Relaxed structures from a DFT study of Ga on Si's site in Si2CN4 (Aea2)

They can include metastable forms and reference structures, such as a clean host or a free molecule. Learned potentials proposed many of the starting structures, and made any amorphous part.

A periodic cell (C24GaN96Si47, charge -2, atomic moments summing to 0.7 μB), relaxed in r2SCAN:
168
Lattice="0 -13.9259 0 0 0 -14.5487 10.9346 -6.963 -7.2743" pbc="T T T"
C 10.846 -7.141 -21.496
N 10.719 -19.891 -21.287
N 10.216 -16.921 -21.031
Si 7.676 -18.036 -19.421
Si 10.388 -16.709 -19.374
Si 8.739 -9.769 -19.404
C 8.195 -6.943 -19.184
N 7.994 -5.756 -19.159
N 8.38 -8.136 -19.14
C 10.927 -13.92 -18.987
N 10.721 -15.103 -18.931
N 7.494 -10.723 -18.653
N 8.879 -17.111 -18.62
N 10.25 -10.141 -18.643
Si 8.716 -16.752 -16.959
Si 7.654 -11.103 -16.984
Si 4.89 -9.78 -16.954
Si 10.405 -9.777 -16.967
Si 5.994 -4.152 -16.989
C 10.919 -20.874 -16.728
N 8.306 -15.13 -16.683
C 8.167 -13.933 -16.735
N 8.019 -12.736 -16.728
N 10.748 -8.143 -16.703
C 5.431 -6.969 -16.727
N 5.633 -5.781 -16.749
N 5.242 -8.156 -16.634
N 7.501 -17.73 -16.219
N 10.236 -17.097 -16.22
N 6.147 -10.74 -16.229
N 3.402 -10.219 -16.219
N 8.891 -10.161 -16.223
N 4.769 -3.212 -16.221
Si 6 -11.11 -14.55
Si 7.649 -18.089 -14.547
Si 4.913 -16.765 -14.55
Si 10.392 -16.762 -14.545
Ga 0.442 -11.256 -14.537
Si 3.24 -9.882 -14.536
Si 8.736 -9.81 -14.543
Si 2.211 -4.243 -14.531
N 0.057 -1.382 -14.363
N 5.269 -15.128 -14.297
N 10.737 -15.131 -14.272
C 5.443 -13.935 -14.326
C 10.918 -13.941 -14.321
N 5.62 -12.742 -14.298
N 2.832 -8.25 -14.28
N 8.344 -8.184 -14.284
C 2.744 -7.049 -14.298
C 8.176 -6.99 -14.31
N 8.001 -5.798 -14.28
N 2.679 -5.842 -14.24
N 6.144 -17.713 -13.787
N 8.871 -17.125 -13.819
N 2.144 -10.899 -13.755
N 7.523 -10.783 -13.792
N 10.252 -10.163 -13.798
N 4.805 -10.128 -13.804
N 0.68 -3.955 -13.778
N 3.407 -3.214 -13.792
Si 8.744 -16.75 -12.142
Si 2.204 -11.127 -12.095
Si 7.659 -11.108 -12.102
Si 4.923 -9.768 -12.13
Si 10.407 -9.802 -12.117
Si 0.54 -4.173 -12.087
Si 6.003 -4.127 -12.102
Si 3.264 -2.811 -12.129
N 2.91 -15.107 -11.897
N 8.365 -15.112 -11.931
C 8.188 -13.923 -11.885
N 10.736 -8.174 -11.885
N 5.287 -8.136 -11.862
C 10.9 -6.984 -11.932
C 5.456 -6.943 -11.873
C 2.725 -13.919 -11.807
N 7.995 -12.733 -11.793
N 5.626 -5.751 -11.822
N 0.195 -5.768 -11.675
N 2.546 -12.737 -11.645
N 7.519 -17.688 -11.371
N 10.237 -17.14 -11.433
N 0.683 -10.727 -11.364
N 6.145 -10.718 -11.364
N 3.424 -10.131 -11.354
N 8.878 -10.136 -11.37
N 2.052 -3.757 -11.352
N 4.781 -3.156 -11.364
Si 10.557 -16.711 -9.77
Si 7.747 -18.01 -9.688
Si 4.954 -16.707 -9.691
Si 0.528 -11.09 -9.696
Si 5.983 -11.044 -9.681
Si 3.252 -9.756 -9.691
Si 8.782 -9.787 -9.683
Si 2.22 -4.109 -9.679
N 5.288 -15.064 -9.456
C 5.459 -13.87 -9.457
C 2.732 -6.931 -9.456
N 0.149 -12.718 -9.414
N 5.623 -12.677 -9.402
N 2.867 -8.128 -9.439
N 8.566 -8.114 -9.408
C 8.328 -6.926 -9.445
N 2.6 -5.734 -9.416
N 8.092 -5.739 -9.436
N 6.205 -17.644 -8.952
N 8.97 -17.001 -8.984
N 2.041 -10.724 -8.937
N 7.481 -10.651 -8.935
N 10.24 -10.352 -8.949
N 4.76 -10.09 -8.922
N 0.704 -3.755 -8.931
N 3.443 -3.149 -8.926
Si 8.761 -16.655 -7.295
Si 2.213 -11.071 -7.256
Si 7.641 -11.045 -7.267
Si 10.447 -9.911 -7.294
Si 0.552 -4.158 -7.261
Si 6.024 -4.075 -7.278
Si 4.9 -9.705 -7.245
Si 3.254 -2.818 -7.238
N 8.202 -15.066 -7.083
C 8.107 -13.868 -7.082
N 0.148 -5.784 -7.052
N 2.832 -15.113 -6.989
C 2.735 -13.908 -7.03
N 2.639 -12.703 -7.02
N 7.98 -12.671 -7.015
N 5.298 -8.084 -7.003
C 5.454 -6.889 -7.04
N 5.621 -5.698 -7.031
N 7.538 -17.661 -6.542
N 0.68 -10.764 -6.541
N 6.127 -10.675 -6.51
N 8.899 -10.133 -6.525
N 3.378 -10.034 -6.497
N 2.075 -3.854 -6.505
N 4.796 -3.117 -6.52
Si 0.531 -11.139 -4.863
Si 4.907 -16.736 -4.828
Si 5.954 -11.054 -4.841
Si 3.168 -9.699 -4.791
Si 2.185 -4.301 -4.808
N 0.116 -12.756 -4.66
C 5.388 -13.888 -4.594
N 5.572 -12.693 -4.594
N 5.197 -15.081 -4.538
N 2.436 -5.917 -4.467
N 2.54 -8.209 -4.316
N 2.079 -10.879 -4.152
N 6.166 -17.667 -4.105
N 4.744 -10.06 -4.1
N 0.685 -3.768 -4.108
N 3.425 -3.292 -4.093
C 2.02 -7.043 -3.971
C 0.838 -7.102 -2.896
Si 2.193 -11.202 -2.453
N 0.406 -8.284 -2.546
Si 0.556 -4.327 -2.474
N 0.373 -5.985 -2.411
Si 3.231 -2.907 -2.422
N 2.828 -15.215 -2.192
C 2.747 -14.012 -2.22
N 2.68 -12.81 -2.192
N 0.653 -10.936 -1.82
N 2.04 -3.874 -1.65

A periodic cell (C12GaN48Si23, charge -3), relaxed in r2SCAN:
84
Lattice="10.9346 0 0 5.4673 -6.963 -7.2743 5.4673 6.963 -7.2743" pbc="T T T"
C 16.412 -0.028 -14.327
C 10.787 -0.08 -14.187
N 13.854 -1.145 -12.066
C 13.599 0.016 -11.893
C 19.081 -0.015 -11.863
N 19.257 -1.211 -11.815
N 18.89 1.176 -11.84
N 13.333 1.171 -11.672
Si 13.29 -4.24 -9.767
Si 14.241 4.315 -9.768
Si 7.657 -4.186 -9.729
Si 10.452 -2.87 -9.692
Si 15.873 -2.831 -9.724
Si 16.894 2.828 -9.727
Si 11.496 2.857 -9.71
Si 8.698 4.096 -9.667
N 16.505 1.192 -9.562
N 10.808 -1.208 -9.463
C 11.002 -0.011 -9.477
C 16.378 -0.005 -9.498
N 16.248 -1.196 -9.379
N 11.193 1.185 -9.443
N 17.084 -3.818 -9.066
N 11.689 -3.871 -8.983
N 8.92 -3.244 -8.963
N 12.968 3.35 -8.956
N 14.356 -3.122 -8.943
N 7.489 3.102 -8.947
N 10.22 3.733 -8.941
N 15.699 3.761 -8.938
Ga 5.895 -4.203 -7.251
Si 11.493 -4.153 -7.287
Si 8.751 -2.914 -7.269
Si 14.164 -2.74 -7.279
Si 7.649 2.746 -7.272
Si 13.127 2.882 -7.304
Si 10.402 4.091 -7.266
Si 15.882 4.121 -7.278
N 13.619 1.264 -7.153
N 8.285 -1.28 -7.064
N 13.569 -1.15 -7.095
C 8.175 -0.081 -7.062
C 13.589 0.056 -7.136
N 10.769 5.739 -7.05
N 11.106 -5.794 -6.992
N 8.045 1.121 -7.024
N 5.498 5.675 -6.967
N 5.169 -5.859 -6.768
N 7.615 -3.916 -6.503
N 13 -3.798 -6.528
N 10.3 -3.142 -6.538
N 15.649 -2.924 -6.474
N 6.124 3.077 -6.534
N 11.603 3.112 -6.513
N 8.872 3.733 -6.548
N 14.345 3.83 -6.525
Si 8.742 4.173 -4.884
Si 7.659 -4.157 -4.833
Si 13.111 -4.134 -4.848
Si 4.886 -2.749 -4.811
Si 10.385 -2.694 -4.826
Si 11.377 2.668 -4.798
Si 6.013 2.839 -4.836
Si 14.169 4.117 -4.842
N 10.638 -1.115 -4.484
C 5.451 0.032 -4.454
N 5.714 1.206 -4.503
N 10.866 1.181 -4.404
N 5.173 -1.136 -4.337
N 10.266 3.901 -4.152
N 6.129 -3.732 -4.11
N 11.617 -3.728 -4.108
N 8.9 -3.261 -4.109
N 3.395 -3.206 -4.062
N 12.979 3.097 -4.142
N 7.487 3.301 -4.117
N 4.765 3.778 -4.102
C 10.286 0.061 -4.026
C 9.049 0.108 -2.92
N 8.586 1.296 -2.63
N 8.587 -1.014 -2.395
C 2.703 -0.055 -2.163
N 2.598 1.144 -2.163
N 2.822 -1.256 -2.086

A periodic cell (C24GaN96Si47, charge -3), relaxed in r2SCAN:
168
Lattice="0 -13.9259 0 0 0 -14.5487 10.9346 -6.963 -7.2743" pbc="T T T"
C 10.832 -7.044 -21.432
N 10.693 -19.789 -21.287
N 10.181 -16.848 -21.021
Si 7.683 -18.032 -19.401
Si 10.369 -16.664 -19.367
Si 8.757 -9.741 -19.397
N 8.395 -8.117 -19.1
C 8.22 -6.923 -19.143
N 8.03 -5.736 -19.105
C 10.924 -13.886 -19.001
N 10.72 -15.067 -18.895
N 8.866 -17.068 -18.604
N 7.525 -10.706 -18.647
N 10.266 -10.118 -18.643
Si 7.681 -11.073 -16.972
Si 4.907 -9.804 -16.978
Si 10.426 -9.762 -16.965
Si 6 -4.148 -16.976
Si 8.717 -16.725 -16.937
C 5.449 -6.973 -16.76
C 10.916 -20.857 -16.74
C 8.182 -13.906 -16.717
N 8.052 -12.707 -16.729
N 5.269 -8.164 -16.731
N 10.787 -8.13 -16.71
N 5.628 -5.78 -16.733
N 8.305 -15.104 -16.647
N 7.505 -17.713 -16.216
N 10.237 -17.072 -16.203
N 6.164 -10.729 -16.228
N 3.411 -10.187 -16.23
N 8.912 -10.128 -16.214
N 4.777 -3.192 -16.229
Si 4.924 -16.745 -14.558
Si 2.208 -4.187 -14.551
Si 7.668 -18.053 -14.538
Si 10.416 -16.752 -14.513
Ga 0.419 -11.163 -14.531
Si 6.012 -11.083 -14.545
Si 3.25 -9.848 -14.542
Si 8.757 -9.763 -14.527
N 5.28 -15.105 -14.315
N 10.826 -15.113 -14.279
C 5.451 -13.911 -14.335
N 5.621 -12.717 -14.305
N 2.851 -8.207 -14.31
N 8.31 -8.147 -14.308
C 2.74 -7.008 -14.332
C 8.19 -6.947 -14.309
N 2.64 -5.803 -14.295
N 8.043 -5.752 -14.277
N 0.069 -1.291 -14.198
N 6.147 -17.695 -13.81
N 8.874 -17.067 -13.816
N 2.135 -10.843 -13.758
N 7.532 -10.747 -13.807
N 4.806 -10.106 -13.804
N 10.278 -10.069 -13.787
N 0.685 -3.88 -13.8
N 3.416 -3.191 -13.799
Si 8.736 -16.705 -12.133
Si 2.182 -11.108 -12.102
Si 7.668 -11.082 -12.115
Si 4.914 -9.757 -12.118
Si 10.404 -9.637 -12.072
Si 0.55 -4.133 -12.112
Si 6.024 -4.116 -12.124
Si 3.284 -2.8 -12.127
N 2.952 -15.09 -11.897
N 8.306 -15.089 -11.937
C 8.121 -13.905 -11.924
N 7.907 -12.724 -11.861
C 5.452 -6.936 -11.885
N 5.661 -5.75 -11.884
C 2.712 -13.91 -11.822
N 5.214 -8.117 -11.844
N 10.838 -19.701 -11.666
N 2.48 -12.735 -11.677
N 10.663 -8.073 -11.693
N 0.193 -5.735 -11.742
N 7.503 -17.633 -11.397
N 10.262 -16.968 -11.421
N 0.665 -10.693 -11.369
N 6.145 -10.701 -11.378
N 8.906 -10.204 -11.387
N 3.413 -10.148 -11.35
N 2.061 -3.749 -11.364
N 4.79 -3.171 -11.376
C 10.285 -6.893 -11.261
C 9.052 -6.846 -10.153
Si 7.836 -18.161 -9.757
Si 8.792 -9.594 -9.762
N 8.594 -5.664 -9.838
Si 5.022 -16.764 -9.698
Si 10.404 -16.73 -9.721
Si 0.507 -11.069 -9.7
Si 6.042 -11.05 -9.696
Si 3.254 -9.793 -9.681
Si 2.231 -4.124 -9.693
N 8.584 -7.968 -9.642
N 5.376 -15.111 -9.455
C 5.564 -13.914 -9.468
C 2.739 -6.959 -9.463
N 10.798 -15.104 -9.39
N 0.105 -12.696 -9.441
N 5.752 -12.719 -9.428
N 2.889 -8.154 -9.42
N 2.587 -5.761 -9.449
N 6.229 -17.783 -8.987
N 7.521 -10.564 -8.961
N 3.477 -3.182 -8.957
N 8.881 -17.013 -8.945
N 2.015 -10.735 -8.929
N 4.763 -10.161 -8.935
N 10.253 -10.156 -8.938
N 0.717 -3.755 -8.938
Si 8.706 -16.635 -7.282
Si 7.694 -10.995 -7.313
Si 4.909 -9.779 -7.267
Si 10.447 -9.79 -7.28
Si 6.053 -4.156 -7.305
Si 0.532 -4.107 -7.252
Si 3.296 -2.834 -7.281
Si 2.157 -11.13 -7.249
N 8.133 -15.04 -7.064
C 2.741 -13.946 -7.053
C 8.115 -13.835 -7.104
N 2.595 -12.752 -7.057
N 8.082 -12.627 -7.082
N 2.916 -15.139 -7.016
N 5.235 -8.144 -7.008
C 5.47 -6.962 -7.034
C 0.009 -6.949 -7.037
N 5.681 -5.776 -6.98
N 0.128 -5.745 -7.024
N 7.529 -17.673 -6.519
N 0.644 -10.816 -6.496
N 6.169 -10.699 -6.526
N 3.397 -10.16 -6.524
N 8.912 -10.078 -6.515
N 2.075 -3.805 -6.535
N 4.812 -3.194 -6.543
Si 4.945 -16.754 -4.865
Si 6.015 -11.086 -4.861
Si 0.417 -11.251 -4.778
Si 3.216 -9.833 -4.844
Si 2.191 -4.149 -4.85
N 5.3 -15.114 -4.606
C 5.49 -13.923 -4.644
N 5.686 -12.732 -4.624
N 2.857 -8.191 -4.569
C 2.7 -6.994 -4.614
N 2.548 -5.796 -4.605
N 6.161 -17.7 -4.097
N 2.028 -10.838 -4.137
N 4.762 -10.165 -4.107
N 0.701 -3.737 -4.11
N 3.44 -3.208 -4.11
Si 2.159 -11.145 -2.45
Si 0.523 -4.125 -2.443
Si 3.257 -2.838 -2.434
N 2.898 -15.148 -2.165
C 2.725 -13.953 -2.187
C 0.016 -6.952 -2.197
N 0.177 -5.756 -2.214
N 2.585 -12.761 -2.132
N 0.66 -10.775 -1.792
N 2.055 -3.813 -1.676

A periodic cell (C12GaN48Si23, charge -3), relaxed in r2SCAN:
84
Lattice="10.9346 0 0 5.4673 -6.963 -7.2743 5.4673 6.963 -7.2743" pbc="T T T"
C 16.407 0.014 -14.355
C 10.805 -0.076 -14.224
N 19.423 -1.202 -11.885
C 19.162 -0.025 -11.882
N 18.872 1.144 -11.828
N 13.619 -1.11 -11.636
N 13.396 1.195 -11.623
C 13.026 0.001 -11.238
C 11.756 -0.07 -10.178
N 11.297 -1.264 -9.895
Si 10.554 -2.702 -9.765
Si 11.504 2.684 -9.781
Si 7.738 -4.101 -9.714
Si 13.156 -4.138 -9.7
Si 15.892 -2.825 -9.693
N 11.266 1.052 -9.676
Si 16.95 2.811 -9.684
Si 8.757 4.111 -9.668
Si 14.211 4.128 -9.682
C 16.414 -0.01 -9.421
N 16.611 1.179 -9.434
N 16.233 -1.196 -9.325
N 17.123 -3.823 -9.075
N 8.968 -3.095 -8.977
N 11.643 -3.811 -8.935
N 14.385 -3.208 -8.927
N 7.514 3.184 -8.919
N 12.973 3.204 -8.937
N 10.252 3.662 -8.94
N 15.726 3.75 -8.934
Si 11.475 -4.133 -7.267
Si 8.767 -2.826 -7.27
Si 14.172 -2.778 -7.267
Si 13.119 2.837 -7.278
Si 10.392 4.144 -7.293
Si 15.91 4.103 -7.261
Ga 5.96 -4.178 -7.235
Si 7.721 2.844 -7.237
N 10.847 5.778 -7.165
N 13.548 -1.194 -7.138
C 13.529 0.01 -7.087
N 11.054 -5.751 -6.965
N 8.363 -1.178 -6.995
C 8.284 0.026 -7.032
N 8.203 1.234 -7
N 13.505 1.213 -6.965
N 5.475 5.673 -6.983
N 5.194 -5.85 -6.863
N 7.656 -3.846 -6.484
N 12.999 -3.817 -6.51
N 10.31 -3.106 -6.517
N 15.657 -2.932 -6.479
N 6.172 3.091 -6.525
N 11.614 3.209 -6.508
N 14.369 3.78 -6.543
N 8.869 3.907 -6.496
Si 14.251 4.107 -4.863
Si 7.68 -4.21 -4.802
Si 13.131 -4.173 -4.836
Si 4.888 -2.751 -4.81
Si 10.41 -2.79 -4.828
Si 6.062 2.784 -4.838
Si 11.435 2.895 -4.825
Si 8.653 4.368 -4.779
C 10.916 0.054 -4.585
N 5.822 1.133 -4.605
N 11.032 1.256 -4.561
N 10.798 -1.15 -4.548
C 5.423 0.006 -4.503
N 5.024 -1.119 -4.337
N 11.627 -3.769 -4.082
N 6.164 -3.634 -4.12
N 3.395 -3.227 -4.061
N 8.911 -3.16 -4.079
N 7.57 3.134 -4.107
N 12.995 3.195 -4.13
N 4.782 3.66 -4.114
N 10.239 3.915 -4.115
C 2.814 0.004 -2.197
C 8.243 -0.003 -2.158
N 2.706 1.208 -2.229
N 8.036 1.183 -2.151
N 2.925 -1.201 -2.122
N 8.451 -1.19 -2.105

A periodic cell (C24GaN96Si47, charge -3), relaxed in r2SCAN:
168
Lattice="0 -13.9259 0 0 0 -14.5487 10.9346 -6.963 -7.2743" pbc="T T T"
N 10.653 -19.802 -21.461
C 10.813 -7.062 -21.521
N 10.162 -16.887 -21.048
Si 7.629 -18.105 -19.399
Si 10.338 -16.7 -19.379
Si 8.803 -9.805 -19.42
N 8.474 -8.164 -19.167
C 8.193 -6.993 -19.18
C 10.855 -13.941 -19.06
N 7.871 -5.831 -19.146
N 10.46 -15.069 -18.92
N 7.548 -10.733 -18.668
N 10.271 -10.249 -18.685
N 8.838 -17.171 -18.63
Si 10.579 -9.673 -17.058
Si 8.738 -16.792 -16.966
Si 7.767 -11.074 -16.99
Si 4.964 -9.778 -16.985
Si 5.96 -4.115 -16.96
N 5.331 -8.139 -16.756
C 5.444 -6.939 -16.752
N 8.382 -15.135 -16.675
C 8.259 -13.932 -16.734
N 8.129 -12.725 -16.736
N 5.55 -5.738 -16.694
N 10.241 -17.242 -16.253
N 6.225 -10.713 -16.252
N 8.982 -10.057 -16.284
N 7.471 -17.702 -16.213
N 3.453 -10.144 -16.236
N 4.757 -3.128 -16.209
Si 10.405 -16.812 -14.611
Si 6.054 -11.033 -14.566
Si 8.816 -9.728 -14.608
Si 7.617 -18.046 -14.54
Si 4.885 -16.658 -14.525
Ga 0.474 -11.163 -14.515
Si 3.273 -9.819 -14.532
Si 2.257 -4.14 -14.52
N 10.782 -15.164 -14.4
N 5.315 -15.037 -14.325
C 5.485 -13.845 -14.323
N 5.686 -12.656 -14.282
N 2.863 -8.165 -14.323
N 8.486 -8.1 -14.287
C 2.809 -6.959 -14.339
C 8.212 -6.926 -14.306
N 2.771 -5.748 -14.311
N 0.028 -1.311 -14.255
N 7.917 -5.756 -14.24
N 6.113 -17.636 -13.794
N 8.88 -17.109 -13.825
N 2.178 -10.848 -13.771
N 7.58 -10.679 -13.838
N 10.292 -10.153 -13.814
N 4.851 -10.044 -13.833
N 0.7 -3.917 -13.825
N 3.372 -3.051 -13.769
Si 8.72 -16.723 -12.158
Si 7.707 -11.047 -12.162
Si 2.208 -11.202 -12.091
Si 10.448 -9.782 -12.143
Si 4.94 -9.734 -12.141
Si 0.589 -4.209 -12.13
Si 5.925 -4.051 -12.118
Si 3.15 -2.604 -12.051
N 8.37 -15.078 -11.93
C 8.218 -13.881 -11.945
N 8.071 -12.684 -11.906
N 10.854 -8.164 -11.88
N 5.295 -8.088 -11.865
C 5.417 -6.886 -11.883
N 0.305 -5.843 -11.857
N 5.542 -5.684 -11.841
N 2.646 -15.062 -11.594
N 2.442 -12.759 -11.627
N 7.476 -17.654 -11.392
N 10.229 -17.096 -11.415
N 6.202 -10.673 -11.406
N 0.691 -10.615 -11.42
N 3.46 -10.156 -11.384
N 8.929 -10.103 -11.389
N 2.098 -3.863 -11.397
N 4.748 -3.041 -11.383
C 2.067 -13.94 -11.217
C 0.814 -14.001 -10.145
Si 0.568 -11.252 -9.809
N 0.369 -1.264 -9.812
Si 7.635 -18.043 -9.722
Si 10.394 -16.788 -9.72
Si 4.898 -16.675 -9.706
N 0.318 -12.879 -9.663
Si 6.028 -11.066 -9.74
Si 3.269 -9.797 -9.726
Si 8.78 -9.765 -9.706
Si 2.22 -4.159 -9.716
N 10.703 -15.136 -9.463
C 10.926 -13.955 -9.483
C 5.463 -13.881 -9.463
N 5.695 -12.699 -9.504
N 2.938 -8.157 -9.457
C 2.788 -6.962 -9.457
C 8.202 -6.948 -9.496
N 7.938 -5.773 -9.521
N 8.457 -8.128 -9.426
N 2.654 -5.766 -9.38
N 5.263 -15.063 -9.342
N 6.129 -17.66 -8.965
N 8.879 -17.138 -8.957
N 2.045 -10.726 -8.966
N 7.535 -10.708 -8.972
N 10.272 -10.18 -8.956
N 4.804 -10.131 -8.969
N 0.697 -3.862 -8.962
N 3.413 -3.169 -8.942
Si 8.682 -16.719 -7.282
Si 2.205 -11.104 -7.316
Si 7.694 -11.09 -7.299
Si 4.954 -9.777 -7.299
Si 10.463 -9.833 -7.269
Si 0.547 -4.19 -7.299
Si 5.968 -4.118 -7.294
Si 3.242 -2.81 -7.28
N 8.074 -15.126 -7.188
C 8.076 -13.924 -7.134
C 0.009 -7.007 -7.074
C 5.443 -6.947 -7.078
N 5.548 -5.747 -7.078
N 2.845 -15.122 -6.972
C 2.723 -13.923 -7.038
N 2.617 -12.723 -7.019
N 8.056 -12.718 -7.035
N 5.335 -8.149 -7.02
N 0.171 -5.814 -6.956
N 3.44 -10.139 -6.554
N 8.917 -10.146 -6.554
N 7.478 -17.73 -6.529
N 0.697 -10.761 -6.537
N 6.18 -10.73 -6.542
N 2.057 -3.816 -6.527
N 4.765 -3.149 -6.525
Si 0.54 -11.095 -4.862
Si 6.04 -11.087 -4.863
Si 3.293 -9.789 -4.881
Si 2.215 -4.15 -4.853
Si 4.922 -16.727 -4.849
N 5.285 -15.098 -4.576
C 0.046 -13.926 -4.63
C 5.48 -13.909 -4.625
N 0.174 -12.729 -4.592
N 5.671 -12.72 -4.615
N 2.931 -8.155 -4.617
C 2.774 -6.961 -4.623
N 2.622 -5.766 -4.567
N 6.119 -17.702 -4.094
N 2.075 -10.744 -4.148
N 4.806 -10.137 -4.118
N 0.703 -3.807 -4.1
N 3.408 -3.158 -4.1
Si 2.212 -11.089 -2.456
Si 0.558 -4.174 -2.421
Si 3.243 -2.803 -2.419
N 2.832 -15.116 -2.178
C 2.738 -13.914 -2.225
N 2.648 -12.715 -2.229
N 0.209 -5.805 -2.18
N 0.687 -10.785 -1.811
N 2.064 -3.804 -1.667

A periodic cell (C12GaN48Si23, charge -1), relaxed in HSE06:
84
Lattice="10.9346 0 0 5.4673 -6.963 -7.2743 5.4673 6.963 -7.2743" pbc="T T T"
C 16.38 0.033 -14.341
C 10.842 -0.116 -14.203
N 19.337 -1.181 -11.925
N 13.828 -1.147 -11.919
C 19.136 0 -11.909
C 13.668 0.039 -11.834
N 18.921 1.177 -11.838
N 13.509 1.22 -11.691
Si 7.687 -4.17 -9.742
Si 13.156 -4.121 -9.702
Si 15.905 -2.863 -9.717
Si 10.402 -2.807 -9.708
Si 11.469 2.848 -9.716
Si 16.937 2.777 -9.712
Si 8.706 4.125 -9.681
Si 14.233 4.165 -9.686
N 10.729 -1.158 -9.487
C 10.924 0.025 -9.491
C 16.424 -0.043 -9.477
N 16.559 1.149 -9.475
N 16.29 -1.232 -9.429
N 11.112 1.21 -9.446
N 17.087 -3.895 -9.094
N 11.645 -3.741 -8.952
N 8.901 -3.205 -8.957
N 12.979 3.222 -8.959
N 10.239 3.792 -8.951
N 14.385 -3.188 -8.946
N 7.514 3.119 -8.944
N 15.728 3.729 -8.949
Ga 5.924 -4.23 -7.252
Si 11.477 -4.112 -7.277
Si 8.734 -2.869 -7.266
Si 14.183 -2.764 -7.276
Si 7.697 2.766 -7.269
Si 13.148 2.849 -7.288
Si 15.929 4.092 -7.28
Si 10.399 4.169 -7.285
N 13.589 -1.17 -7.167
C 8.227 -0.04 -7.05
C 13.566 0.026 -7.115
N 11.064 -5.741 -7.045
N 8.301 -1.235 -7.042
N 8.16 1.161 -7.008
N 13.522 1.223 -7.022
N 5.524 5.645 -7.01
N 10.758 5.806 -7.042
N 5.24 -5.903 -6.785
N 14.391 3.786 -6.551
N 7.623 -3.874 -6.49
N 12.994 -3.79 -6.528
N 10.286 -3.122 -6.53
N 15.662 -2.961 -6.485
N 6.169 3.064 -6.529
N 11.637 3.226 -6.541
N 8.885 3.792 -6.54
Si 13.138 -4.148 -4.853
Si 11.478 2.852 -4.867
Si 14.231 4.147 -4.883
Si 8.737 4.183 -4.87
Si 7.69 -4.121 -4.828
Si 4.902 -2.763 -4.824
Si 10.421 -2.789 -4.845
Si 6.026 2.807 -4.839
N 11.078 1.218 -4.654
N 10.827 -1.166 -4.566
C 10.954 0.026 -4.633
C 5.455 0.016 -4.477
N 5.699 1.188 -4.512
N 5.209 -1.152 -4.372
N 11.622 -3.785 -4.105
N 6.155 -3.736 -4.109
N 3.407 -3.202 -4.07
N 8.906 -3.129 -4.088
N 7.531 3.218 -4.101
N 13.015 3.18 -4.148
N 4.798 3.781 -4.111
N 10.253 3.824 -4.138
N 2.677 1.164 -2.269
C 2.74 -0.031 -2.217
C 8.241 0.018 -2.175
N 8.016 1.194 -2.21
N 2.808 -1.227 -2.122
N 8.46 -1.16 -2.095

A periodic cell (C12GaN48Si23, charge -2, net moment 1 μB), relaxed in HSE06:
84
Lattice="10.9346 0 0 5.4673 -6.963 -7.2743 5.4673 6.963 -7.2743" pbc="T T T"
C 16.365 0.044 -14.36
C 10.881 -0.119 -14.245
N 13.853 -1.152 -11.914
C 13.661 0.03 -11.827
N 18.808 1.087 -11.784
N 13.46 1.206 -11.693
N 18.963 -1.173 -11.639
C 18.404 -0.019 -11.275
C 17.209 -0.104 -10.187
N 16.8 -1.292 -9.873
Si 16.02 -2.74 -9.771
Si 16.952 2.664 -9.76
Si 7.675 -4.179 -9.729
Si 13.214 -4.053 -9.686
Si 10.399 -2.764 -9.679
N 16.761 1.015 -9.71
Si 11.47 2.89 -9.697
Si 8.678 4.093 -9.689
Si 14.262 4.173 -9.687
N 10.689 -1.113 -9.407
C 10.924 0.064 -9.448
N 11.159 1.24 -9.43
N 17.074 -3.91 -9.086
N 11.677 -3.692 -8.95
N 14.433 -3.05 -8.963
N 8.905 -3.22 -8.947
N 7.49 3.126 -8.917
N 12.963 3.311 -8.936
N 15.711 3.615 -8.933
N 10.217 3.803 -8.941
Ga 5.919 -4.223 -7.259
Si 11.508 -4.098 -7.279
Si 8.734 -2.877 -7.262
Si 14.205 -2.721 -7.264
Si 7.652 2.759 -7.255
Si 13.153 2.922 -7.268
Si 15.911 4.087 -7.283
Si 10.362 4.179 -7.274
N 11.104 -5.738 -7.093
N 13.64 -1.11 -7.071
C 13.612 0.09 -7.085
N 5.557 5.644 -7.117
N 8.32 -1.238 -7.035
C 8.202 -0.047 -7.034
N 8.1 1.15 -6.971
N 13.564 1.293 -7.046
N 10.68 5.828 -7.044
N 5.297 -5.914 -6.778
N 7.618 -3.874 -6.482
N 13.026 -3.797 -6.528
N 10.289 -3.133 -6.537
N 15.68 -2.953 -6.474
N 6.129 3.065 -6.49
N 11.627 3.26 -6.54
N 8.852 3.782 -6.537
N 14.352 3.922 -6.507
Si 10.413 -2.789 -4.854
Si 11.468 2.847 -4.874
Si 8.725 4.167 -4.866
Si 13.121 -4.242 -4.831
Si 7.682 -4.127 -4.822
Si 4.888 -2.764 -4.811
Si 5.966 2.85 -4.797
Si 14.146 4.26 -4.814
C 10.93 0.027 -4.675
N 11.144 1.202 -4.714
N 10.709 -1.146 -4.599
N 5.162 -1.121 -4.391
C 5.378 0.057 -4.442
N 5.585 1.242 -4.422
N 6.163 -3.703 -4.092
N 11.63 -3.707 -4.112
N 3.418 -3.278 -4.064
N 8.904 -3.146 -4.085
N 13.01 3.148 -4.147
N 7.495 3.238 -4.088
N 10.211 3.747 -4.146
N 4.768 3.909 -4.101
N 2.795 -1.24 -2.203
C 2.727 -0.043 -2.24
C 8.333 0.07 -2.181
N 2.667 1.155 -2.237
N 8.102 1.251 -2.181
N 8.565 -1.112 -2.146
